Relaxed structures: Y2Cu3GaGe4

One point defect at a time was put into Y2Cu3GaGe4: Ge-on-Cu antisite (4-fold site); Ge vacancy (site 2 of 3); Y-on-Ge antisite (site 2 of 3). The perfect cell has 30 atoms. Its lattice was held, and the atoms relaxed.

Y2Cu3GaGe4 (P-4m2), relaxed in r2SCAN:
{"group": "P-4m2", "cell": {"a": 4.098, "c": 10.315}, "sites": [["Cu", "1a", 0, 0, 0], ["Cu", "2g", 0, 0.5, 0.3689], ["Ga", "1b", 0.5, 0.5, 0], ["Ge", "1c", 0.5, 0.5, 0.5], ["Ge", "1d", 0, 0, 0.5], ["Ge", "2g", 0, 0.5, 0.1439], ["Y", "2g", 0, 0.5, 0.7441]]}

Y2Cu3GaGe4 (P-4m2), relaxed in PBEsol:
{"group": "P-4m2", "cell": {"a": 4.068, "c": 10.252}, "sites": [["Cu", "1a", 0, 0, 0], ["Cu", "2g", 0, 0.5, 0.3685], ["Ga", "1b", 0.5, 0.5, 0], ["Ge", "1c", 0.5, 0.5, 0.5], ["Ge", "1d", 0, 0, 0.5], ["Ge", "2g", 0, 0.5, 0.144], ["Y", "2g", 0, 0.5, 0.7462]]}

A neutral Ge-on-Cu antisite (4-fold site) in Y2Cu3GaGe4 (P-4m2), 30-atom cell, relaxed in r2SCAN:
{"group": "C222", "cell": {"a": 5.796, "b": 17.388, "c": 10.315}, "sites": [["Cu", "4g", 0, 0.3279, 0], ["Cu", "4k", 0.25, 0.25, 0.3745], ["Cu", "8l", 0.2482, 0.0819, 0.6325], ["Ga", "2b", 0, 0.5, 0], ["Ga", "4g", 0, 0.1738, 0], ["Ge", "2a", 0, 0, 0], ["Ge", "2c", 0, 0.5, 0.5], ["Ge", "2d", 0, 0, 0.5], ["Ge", "4h", 0, 0.1649, 0.5], ["Ge", "4h", 0, 0.3352, 0.5], ["Ge", "4k", 0.25, 0.25, 0.1501], ["Ge", "8l", 0.2408, 0.4108, 0.8567], ["Y", "4k", 0.25, 0.25, 0.7361], ["Y", "8l", 0.2476, 0.4147, 0.2615]]}

A neutral Ge-on-Cu antisite (4-fold site) in Y2Cu3GaGe4 (P-4m2), 30-atom cell, relaxed in PBEsol:
{"group": "C222", "cell": {"a": 5.753, "b": 17.26, "c": 10.252}, "sites": [["Cu", "4g", 0, 0.328, 0], ["Cu", "4k", 0.25, 0.25, 0.3739], ["Cu", "8l", 0.2486, 0.0821, 0.6321], ["Ga", "2b", 0, 0.5, 0], ["Ga", "4g", 0, 0.173, 0], ["Ge", "2a", 0, 0, 0], ["Ge", "2c", 0, 0.5, 0.5], ["Ge", "2d", 0, 0, 0.5], ["Ge", "4h", 0, 0.1651, 0.5], ["Ge", "4h", 0, 0.335, 0.5], ["Ge", "4k", 0.25, 0.25, 0.1503], ["Ge", "8l", 0.2389, 0.4104, 0.8554], ["Y", "4k", 0.25, 0.25, 0.7384], ["Y", "8l", 0.2496, 0.4152, 0.2583]]}

A neutral Ge vacancy (site 2 of 3) in Y2Cu3GaGe4 (P-4m2), 30-atom cell, relaxed in r2SCAN:
{"group": "C222", "cell": {"a": 5.796, "b": 17.388, "c": 10.315}, "sites": [["Cu", "2a", 0, 0, 0], ["Cu", "4g", 0, 0.334, 0], ["Cu", "4k", 0.25, 0.25, 0.3729], ["Cu", "8l", 0.2496, 0.0813, 0.6255], ["Ga", "2b", 0, 0.5, 0], ["Ga", "4g", 0, 0.1648, 0], ["Ge", "2c", 0, 0.5, 0.5], ["Ge", "4h", 0, 0.1614, 0.5], ["Ge", "4h", 0, 0.3336, 0.5], ["Ge", "4k", 0.25, 0.25, 0.1447], ["Ge", "8l", 0.2473, 0.0821, 0.8516], ["Y", "4k", 0.25, 0.25, 0.7399], ["Y", "8l", 0.2469, 0.4156, 0.2637]]}

A neutral Ge vacancy (site 2 of 3) in Y2Cu3GaGe4 (P-4m2), 30-atom cell, relaxed in PBEsol:
{"group": "C222", "cell": {"a": 5.753, "b": 17.26, "c": 10.252}, "sites": [["Cu", "2a", 0, 0, 0], ["Cu", "4g", 0, 0.3343, 0], ["Cu", "4k", 0.25, 0.25, 0.3727], ["Cu", "8l", 0.2429, 0.0793, 0.624], ["Ga", "2b", 0, 0.5, 0], ["Ga", "4g", 0, 0.1647, 0], ["Ge", "2c", 0, 0.5, 0.5], ["Ge", "4h", 0, 0.1623, 0.5], ["Ge", "4h", 0, 0.3346, 0.5], ["Ge", "4k", 0.25, 0.25, 0.1446], ["Ge", "8l", 0.247, 0.082, 0.8504], ["Y", "4k", 0.25, 0.25, 0.7416], ["Y", "8l", 0.2454, 0.4152, 0.2604]]}

A neutral Y-on-Ge antisite (site 2 of 3) in Y2Cu3GaGe4 (P-4m2), 30-atom cell, relaxed in r2SCAN:
{"group": "C222", "cell": {"a": 5.796, "b": 17.388, "c": 10.315}, "sites": [["Cu", "2a", 0, 0, 0], ["Cu", "4g", 0, 0.3302, 0], ["Cu", "4k", 0.25, 0.25, 0.3711], ["Cu", "8l", 0.227, 0.4101, 0.6401], ["Ga", "2b", 0, 0.5, 0], ["Ga", "4g", 0, 0.1705, 0], ["Ge", "2c", 0, 0.5, 0.5], ["Ge", "4h", 0, 0.1642, 0.5], ["Ge", "4h", 0, 0.3312, 0.5], ["Ge", "4k", 0.25, 0.25, 0.1464], ["Ge", "8l", 0.2475, 0.0843, 0.8614], ["Y", "2d", 0, 0, 0.5], ["Y", "4k", 0.25, 0.25, 0.7463], ["Y", "8l", 0.2477, 0.4141, 0.2407]]}

A neutral Y-on-Ge antisite (site 2 of 3) in Y2Cu3GaGe4 (P-4m2), 30-atom cell, relaxed in PBEsol:
{"group": "C222", "cell": {"a": 5.753, "b": 17.26, "c": 10.252}, "sites": [["Cu", "2a", 0, 0, 0], ["Cu", "4g", 0, 0.3308, 0], ["Cu", "4k", 0.25, 0.25, 0.3703], ["Cu", "8l", 0.2272, 0.4101, 0.6397], ["Ga", "2b", 0, 0.5, 0], ["Ga", "4g", 0, 0.1702, 0], ["Ge", "2c", 0, 0.5, 0.5], ["Ge", "4h", 0, 0.1643, 0.5], ["Ge", "4h", 0, 0.3307, 0.5], ["Ge", "4k", 0.25, 0.25, 0.1462], ["Ge", "8l", 0.2469, 0.084, 0.8607], ["Y", "2d", 0, 0, 0.5], ["Y", "4k", 0.25, 0.25, 0.748], ["Y", "8l", 0.2479, 0.4142, 0.2414]]}
